Relaxed structures: ZrTeHBr

In ZrTeHBr, every Zr atom was replaced by Ti, Sn or Hf. Each began in the structure of ZrTeHBr, and the atoms and the lattice relaxed within its symmetry.

ZrTeHBr (R3m), relaxed in rev-vdW-DF2 (VASP):
{"group": "R3m", "cell": {"a": 3.669, "c": 21.594}, "sites": [["Br", "3a", 0, 0, 0.757], ["H", "3a", 0, 0, 0.3362], ["Te", "3a", 0, 0, 0.5779], ["Zr", "3a", 0, 0, 0.0033]]}

ZrTeHBr (R3m), relaxed in vdW-DF3-opt1 (Quantum ESPRESSO):
{"group": "R3m", "cell": {"a": 3.656, "c": 21.491}, "sites": [["Br", "3a", 0, 0, 0.7569], ["H", "3a", 0, 0, 0.3362], ["Te", "3a", 0, 0, 0.5778], ["Zr", "3a", 0, 0, 0.0034]]}

ZrTeHBr (R3m), relaxed in r2SCAN+D3(BJ)-ATM+SOC (our DFT code):
{"group": "R3m", "cell": {"a": 3.677, "c": 21.826}, "sites": [["Br", "3a", 0, 0, 0.7556], ["H", "3a", 0, 0, 0.3365], ["Te", "3a", 0, 0, 0.5794], ["Zr", "3a", 0, 0, 0.0029]]}

ZrTeHBr (R3m), relaxed in HSE06+D3(BJ) (our DFT code):
{"group": "R3m", "cell": {"a": 3.615, "c": 20.814}, "sites": [["Br", "3a", 0, 0, 0.7589], ["H", "3a", 0, 0, 0.3362], ["Te", "3a", 0, 0, 0.5759], ["Zr", "3a", 0, 0, 0.0033]]}

TiTeHBr (R3m), relaxed in rVV10 (our DFT code):
{"group": "R3m", "cell": {"a": 3.535, "c": 21.452}, "sites": [["Br", "3a", 0, 0, 0.7552], ["H", "3a", 0, 0, 0.335], ["Te", "3a", 0, 0, 0.5802], ["Ti", "3a", 0, 0, 0.0041]]}

TiTeHBr (R3m), relaxed in r2SCAN+D3(BJ)-ATM+SOC (our DFT code):
{"group": "R3m", "cell": {"a": 3.49, "c": 21.539}, "sites": [["Br", "3a", 0, 0, 0.7534], ["H", "3a", 0, 0, 0.3349], ["Te", "3a", 0, 0, 0.5821], ["Ti", "3a", 0, 0, 0.004]]}

TiTeHBr (R3m), relaxed in HSE06+D3(BJ) (our DFT code):
{"group": "R3m", "cell": {"a": 3.424, "c": 20.513}, "sites": [["Br", "3a", 0, 0, 0.7566], ["H", "3a", 0, 0, 0.335], ["Te", "3a", 0, 0, 0.5788], ["Ti", "3a", 0, 0, 0.0041]]}

SnTeHBr (R3m), unstable to distortion according to a learned potential, relaxed in rVV10 (our DFT code):
{"group": "R3m", "cell": {"a": 3.65, "c": 25.412}, "sites": [["Br", "3a", 0, 0, 0.7619], ["H", "3a", 0, 0, 0.3365], ["Sn", "3a", 0, 0, 0.0132], ["Te", "3a", 0, 0, 0.5628]]}

SnTeHBr (R3m), unstable to distortion according to a learned potential, relaxed in r2SCAN+D3(BJ)-ATM+SOC (our DFT code):
{"group": "R3m", "cell": {"a": 3.594, "c": 25.147}, "sites": [["Br", "3a", 0, 0, 0.7598], ["H", "3a", 0, 0, 0.3368], ["Sn", "3a", 0, 0, 0.012], ["Te", "3a", 0, 0, 0.5658]]}

SnTeHBr (R3m), unstable to distortion according to a learned potential, relaxed in HSE06+D3(BJ) (our DFT code):
{"group": "R3m", "cell": {"a": 3.531, "c": 24.146}, "sites": [["Br", "3a", 0, 0, 0.7623], ["H", "3a", 0, 0, 0.3363], ["Sn", "3a", 0, 0, 0.0111], ["Te", "3a", 0, 0, 0.5646]]}

HfTeHBr (R3m), relaxed in rVV10 (our DFT code):
{"group": "R3m", "cell": {"a": 3.697, "c": 21.636}, "sites": [["Br", "3a", 0, 0, 0.7572], ["H", "3a", 0, 0, 0.3372], ["Hf", "3a", 0, 0, 0.0022], ["Te", "3a", 0, 0, 0.5777]]}

HfTeHBr (R3m), relaxed in vdW-DF3-opt1 (Quantum ESPRESSO):
{"group": "R3m", "cell": {"a": 3.639, "c": 21.46}, "sites": [["Br", "3a", 0, 0, 0.7565], ["H", "3a", 0, 0, 0.3371], ["Hf", "3a", 0, 0, 0.0026], ["Te", "3a", 0, 0, 0.5782]]}

HfTeHBr (R3m), relaxed in r2SCAN+D3(BJ)-ATM+SOC (our DFT code):
{"group": "R3m", "cell": {"a": 3.65, "c": 21.828}, "sites": [["Br", "3a", 0, 0, 0.755], ["H", "3a", 0, 0, 0.3372], ["Hf", "3a", 0, 0, 0.0022], ["Te", "3a", 0, 0, 0.58]]}

HfTeHBr (R3m), relaxed in HSE06+D3(BJ) (our DFT code):
{"group": "R3m", "cell": {"a": 3.604, "c": 20.815}, "sites": [["Br", "3a", 0, 0, 0.2415], ["H", "3a", 0, 0, 0.663], ["Hf", "3a", 0, 0, 0.9974], ["Te", "3a", 0, 0, 0.4237]]}

TiTeHBr (R3m), held on the lattice of ZrTeHBr, relaxed in r2SCAN+D3(BJ) (our DFT code):
{"group": "R3m", "cell": {"a": 3.673, "c": 21.654}, "sites": [["Br", "3a", 0, 0, 0.2488], ["H", "3a", 0, 0, 0.6653], ["Te", "3a", 0, 0, 0.4152], ["Ti", "3a", 0, 0, 0.9963]]}

TiTeHBr (R3m), held on the lattice of ZrTeHBr, relaxed in rVV10 (our DFT code):
{"group": "R3m", "cell": {"a": 3.717, "c": 21.668}, "sites": [["Br", "3a", 0, 0, 0.2474], ["H", "3a", 0, 0, 0.6652], ["Te", "3a", 0, 0, 0.4169], ["Ti", "3a", 0, 0, 0.9961]]}

TiTeHBr (R3m), held on the lattice of ZrTeHBr, relaxed in r2SCAN+D3(BJ)-ATM+SOC (our DFT code):
{"group": "R3m", "cell": {"a": 3.677, "c": 21.826}, "sites": [["Br", "3a", 0, 0, 0.7506], ["H", "3a", 0, 0, 0.3347], ["Te", "3a", 0, 0, 0.5854], ["Ti", "3a", 0, 0, 0.0037]]}

TiTeHBr (R3m), held on the lattice of ZrTeHBr, relaxed in HSE06+D3(BJ) (our DFT code):
{"group": "R3m", "cell": {"a": 3.615, "c": 20.815}, "sites": [["Br", "3a", 0, 0, 0.7536], ["H", "3a", 0, 0, 0.3349], ["Te", "3a", 0, 0, 0.5821], ["Ti", "3a", 0, 0, 0.0038]]}
